Relaxed structures: KY2NbO6

In KY2NbO6, every Y atom was replaced by Al, Sc or Lu. Each began in the structure of KY2NbO6, and the atoms and the lattice relaxed within its symmetry.

KY2NbO6 (C2/m), relaxed in r2SCAN (our DFT code):
{"group": "C2/m", "cell": {"a": 12.255, "b": 5.558, "c": 8.496, "beta": 105.64}, "sites": [["K", "4i", 0.1156, 0, 0.4766], ["Nb", "4i", 0.1596, 0.5, 0.7028], ["O", "4g", 0, 0.2494, 0], ["O", "4i", 0.1704, 0.5, 0.4908], ["O", "8j", 0.0475, 0.2633, 0.7129], ["O", "8j", 0.2318, 0.2385, 0.1647], ["Y", "4i", 0.0865, 0.5, 0.1988], ["Y", "4i", 0.1273, 0, 0.9319]]}

KY2NbO6 (C2/m), relaxed in vdW-DF3-opt1 (Quantum ESPRESSO):
{"group": "C2/m", "cell": {"a": 12.182, "b": 5.528, "c": 8.447, "beta": 105.55}, "sites": [["K", "4i", 0.1158, 0, 0.4765], ["Nb", "4i", 0.1592, 0.5, 0.7023], ["O", "4g", 0, 0.2492, 0], ["O", "4i", 0.1707, 0.5, 0.489], ["O", "8j", 0.0464, 0.2617, 0.7116], ["O", "8j", 0.2319, 0.2396, 0.1639], ["Y", "4i", 0.0869, 0.5, 0.1988], ["Y", "4i", 0.1277, 0, 0.9315]]}

KAl2NbO6 (C2/m), unstable to distortion according to a learned potential, relaxed in PBEsol (our DFT code):
{"group": "C2/m", "cell": {"a": 13.967, "b": 5.201, "c": 7.136, "beta": 115.64}, "sites": [["Al", "4i", 0.1008, 0, 0.9554], ["Al", "4i", 0.1114, 0.5, 0.1517], ["K", "4i", 0.1097, 0, 0.4293], ["Nb", "4i", 0.1708, 0.5, 0.7121], ["O", "4g", 0, 0.2506, 0], ["O", "4i", 0.1397, 0.5, 0.429], ["O", "8j", 0.0921, 0.2353, 0.7469], ["O", "8j", 0.1976, 0.2324, 0.1543]]}

KAl2NbO6 (C2/m), unstable to distortion according to a learned potential, relaxed in vdW-DF3-opt1 (Quantum ESPRESSO):
{"group": "C2/m", "cell": {"a": 13.925, "b": 5.212, "c": 7.143, "beta": 115.96}, "sites": [["Al", "4i", 0.1002, 0, 0.9531], ["Al", "4i", 0.112, 0.5, 0.1517], ["K", "4i", 0.1133, 0, 0.432], ["Nb", "4i", 0.1691, 0.5, 0.7115], ["O", "4g", 0, 0.2504, 0], ["O", "4i", 0.141, 0.5, 0.4291], ["O", "8j", 0.0891, 0.2353, 0.7428], ["O", "8j", 0.1987, 0.2329, 0.1523]]}

KSc2NbO6 (C2/m), unstable to distortion according to a learned potential, relaxed in r2SCAN (our DFT code):
{"group": "C2/m", "cell": {"a": 12.116, "b": 5.358, "c": 8.103, "beta": 107.28}, "sites": [["K", "4i", 0.1171, 0, 0.4728], ["Nb", "4i", 0.1652, 0.5, 0.7077], ["O", "4g", 0, 0.2481, 0], ["O", "4i", 0.1621, 0.5, 0.4778], ["O", "8j", 0.0533, 0.2578, 0.7275], ["O", "8j", 0.218, 0.2421, 0.163], ["Sc", "4i", 0.0813, 0.5, 0.1944], ["Sc", "4i", 0.1171, 0, 0.9434]]}

KLu2NbO6 (C2/m), relaxed in PBEsol (our DFT code):
{"group": "C2/m", "cell": {"a": 12.066, "b": 5.463, "c": 8.345, "beta": 105.74}, "sites": [["K", "4i", 0.1165, 0, 0.4758], ["Lu", "4i", 0.0855, 0.5, 0.1966], ["Lu", "4i", 0.1261, 0, 0.9336], ["Nb", "4i", 0.1601, 0.5, 0.7035], ["O", "4g", 0, 0.2485, 0], ["O", "4i", 0.1677, 0.5, 0.4859], ["O", "8j", 0.0469, 0.2603, 0.7157], ["O", "8j", 0.2292, 0.2415, 0.163]]}

KSc2NbO6 (C2/m), held on the lattice of KY2NbO6, relaxed in r2SCAN (our DFT code):
{"group": "C2/m", "cell": {"a": 12.255, "b": 5.558, "c": 8.496, "beta": 105.63}, "sites": [["K", "4i", 0.1155, 0, 0.4713], ["Nb", "4i", 0.169, 0.5, 0.7156], ["O", "4g", 0, 0.2507, 0], ["O", "4i", 0.1622, 0.5, 0.4959], ["O", "8j", 0.0589, 0.2623, 0.7404], ["O", "8j", 0.2123, 0.2345, 0.164], ["Sc", "4i", 0.0763, 0.5, 0.1866], ["Sc", "4i", 0.1157, 0, 0.9497]]}

KSc2NbO6 (C2/m), held on the lattice of KY2NbO6, relaxed in PBEsol (our DFT code):
{"group": "C2/m", "cell": {"a": 12.178, "b": 5.522, "c": 8.459, "beta": 105.68}, "sites": [["K", "4i", 0.116, 0, 0.4712], ["Nb", "4i", 0.1688, 0.5, 0.716], ["O", "4g", 0, 0.2507, 0], ["O", "4i", 0.1621, 0.5, 0.4956], ["O", "8j", 0.0579, 0.2612, 0.7404], ["O", "8j", 0.2124, 0.2355, 0.1634], ["Sc", "4i", 0.0761, 0.5, 0.1865], ["Sc", "4i", 0.1159, 0, 0.9497]]}
